Relaxed structures: HfZr2TiO8

In HfZr2TiO8, every Ti atom was replaced by Si, V, Ge or Nb. Each began in the structure of HfZr2TiO8, and the atoms and the lattice relaxed within its symmetry.

HfZr2SiO8 (P-4m2), held on the lattice of HfZr2TiO8, relaxed in PBEsol (VASP):
{"group": "P-4m2", "cell": {"a": 3.529, "c": 10.295}, "sites": [["Hf", "1a", 0, 0, 0], ["O", "2g", 0, 0.5, 0.0967], ["O", "2g", 0, 0.5, 0.3482], ["O", "2g", 0, 0.5, 0.5788], ["O", "2g", 0, 0.5, 0.8456], ["Si", "1d", 0, 0, 0.5], ["Zr", "2f", 0.5, 0.5, 0.2527]]}
